Relaxed structures: TaAuAl

Films of TaAuAl were cut with (001) or (100) faces. Each has the bulk's composition, and bare surfaces. The in-plane lattice was held at the bulk's, and all atoms relaxed.

TaAuAl (P4/nmm), relaxed in PBEsol:
{"group": "P4/nmm", "origin": 2, "cell": {"a": 3.399, "c": 8.718}, "sites": [["Al", "2c", 0.25, 0.25, 0.2588], ["Au", "2c", 0.25, 0.25, 0.6021], ["Ta", "2c", 0.25, 0.25, 0.9282]]}

TaAuAl (P4/nmm), relaxed in r2SCAN+SOC:
{"group": "P4/nmm", "origin": 2, "cell": {"a": 3.415, "c": 8.734}, "sites": [["Al", "2c", 0.25, 0.25, 0.259], ["Au", "2c", 0.25, 0.25, 0.6029], ["Ta", "2c", 0.25, 0.25, 0.9278]]}

The (001) surface of TaAuAl (P4/nmm), 8.7 Å film, relaxed in r2SCAN:
6
Lattice="3.4137 0 0 0 3.4137 0 0 0 19.9381" pbc="T T F"
Au 0 1.707 6.566
Al 1.707 0 7.726
Ta 0 1.707 9.323
Ta 1.707 0 10.615
Al 0 1.707 12.212
Au 1.707 0 13.372

The (001) surface of TaAuAl (P4/nmm), 8.7 Å film, relaxed in PBEsol:
6
Lattice="3.3987 0 0 0 3.3987 0 0 0 19.9381" pbc="T T F"
Au 0 1.699 6.578
Al 1.699 0 7.725
Ta 0 1.699 9.331
Ta 1.699 0 10.607
Al 0 1.699 12.214
Au 1.699 0 13.361

The (001) surface of TaAuAl (P4/nmm), 8.7 Å film, relaxed in r2SCAN+SOC:
6
Lattice="3.4149 0 0 0 3.4149 0 0 0 19.9381" pbc="T T F"
Au 0 1.707 6.583
Al 1.707 0 7.718
Ta 0 1.707 9.326
Ta 1.707 0 10.612
Al 0 1.707 12.221
Au 1.707 0 13.356

The (100) surface of TaAuAl (P4/nmm), 8.5 Å film, relaxed in r2SCAN:
15
Lattice="3.4137 0 0 0 8.787 0 0 0 19.798" pbc="T T F"
Ta 1.707 0.626 6.544
Al 1.707 6.456 6.628
Au 1.707 3.46 6.69
Ta 0 8.195 8.14
Al 0 2.256 8.209
Au 0 5.329 8.2
Ta 1.707 0.664 9.899
Au 1.707 3.525 9.899
Al 1.707 6.53 9.899
Al 0 2.256 11.589
Au 0 5.329 11.598
Ta 0 8.195 11.658
Au 1.707 3.46 13.108
Al 1.707 6.456 13.17
Ta 1.707 0.626 13.254

The (100) surface of TaAuAl (P4/nmm), 8.5 Å film, relaxed in PBEsol:
15
Lattice="3.3987 0 0 0 8.7183 0 0 0 19.798" pbc="T T F"
Ta 1.699 0.623 6.558
Al 1.699 6.399 6.617
Au 1.699 3.45 6.69
Ta 0 8.13 8.149
Al 0 2.251 8.216
Au 0 5.271 8.208
Ta 1.699 0.651 9.899
Au 1.699 3.502 9.899
Al 1.699 6.468 9.899
Al 0 2.251 11.582
Au 0 5.271 11.59
Ta 0 8.13 11.649
Au 1.699 3.45 13.108
Ta 1.699 0.623 13.24
Al 1.699 6.399 13.181

The (100) surface of TaAuAl (P4/nmm), 8.5 Å film, relaxed in r2SCAN+SOC:
15
Lattice="3.4149 0 0 0 8.734 0 0 0 19.798" pbc="T T F"
Ta 1.707 0.626 6.538
Al 1.707 6.404 6.638
Au 1.707 3.448 6.691
Ta 0 8.142 8.142
Al 0 2.255 8.205
Au 0 5.288 8.202
Ta 1.707 0.667 9.899
Au 1.707 3.507 9.899
Al 1.707 6.48 9.899
Al 0 2.255 11.593
Au 0 5.288 11.596
Ta 0 8.142 11.656
Au 1.707 3.448 13.107
Al 1.707 6.404 13.16
Ta 1.707 0.626 13.26
